MgNi6In5 (C2/m)

The starting structure is a calculated one from the Alexandria database (agm006099690).

r2SCAN: meta-GGA DFT (our DFT code), gave the structure
HSE06: hybrid DFT (our DFT code), at the r2SCAN geometry
PBEsol: plane-wave DFT (our DFT code), relaxed for itself

Computing times, on virtual CPUs of a shared Intel Xeon server
Method | k-points | One run
r2SCAN (our DFT code) | 5×5×7 | 1.8 min on 2 CPUs
r2SCAN (VASP) | 5×5×7 | not given
PBEsol (our DFT code) | 5×5×7 | 2.2 min on 1 CPU
r2SCAN+rVV10 (our DFT code) | 5×5×7 | 3.1 min on 2 CPUs
HSE06 (our DFT code) | 5×5×7 | 1.8 min on 8 CPUs
One run is the wall time to compute the 12-atom cell from scratch, at fixed geometry with those k-points, plus any analysis of its bands, orbitals and charges, which differs between methods.

The relaxed crystal lies within 0.1 Å of the higher symmetry Immm. In a test of crystals so near a higher symmetry, about one in twenty had stopped over 1 meV per atom short of its minimum. The properties listed below are for a state with no moment on Ni. HSE06 tends to make a metal's bands too wide and its moments too large, so a GGA is often nearer to measurement. The density of states is a broadened average over interpolated bands, and can be 20% or more from the value at the Fermi level itself.

Property | Method and value
Formation energy (eV/atom) | r2SCAN gives −0.145, PBEsol gives −0.162
Volume per atom (Å³) | r2SCAN gives 14.88, PBEsol gives 14.70
Bulk modulus (GPa) | PBEsol gives 130
Density of states within 0.4 eV of E_F (states/eV per atom) | r2SCAN gives 0.52, HSE06 gives 0.35, PBEsol gives 0.54
Shear modulus (GPa) | PBEsol gives 46
Debye temperature from elasticity (K) | PBEsol gives 311

It has no band gap in r2SCAN, and the states at the Fermi level are mainly Ni d. It has none in HSE06 either. The machine-learned potential SevenNet-l3i5 disagrees on the shear modulus, giving 16 GPa.

At 0 K, PBEsol finds no imaginary vibration at the zone centre.

The crystal is monoclinic (C2/m). Its primitive cell in POSCAR format:
MgNi6In5
1.0
6.9464 -3.0974 -0.0611
6.9464 3.0974 -0.0611
-1.3762 0 4.1629
Mg Ni In
1 6 5
Direct
0 0 0
0.7407 0.2593 0.5
0.2593 0.7407 0.5
0.915 0.4232 0.1702
0.085 0.5768 0.8298
0.5768 0.085 0.8298
0.4232 0.915 0.1702
0.5 0.5 0
0.1592 0.1592 0.6595
0.8408 0.8408 0.3405
0.3314 0.3314 0.3308
0.6686 0.6686 0.6692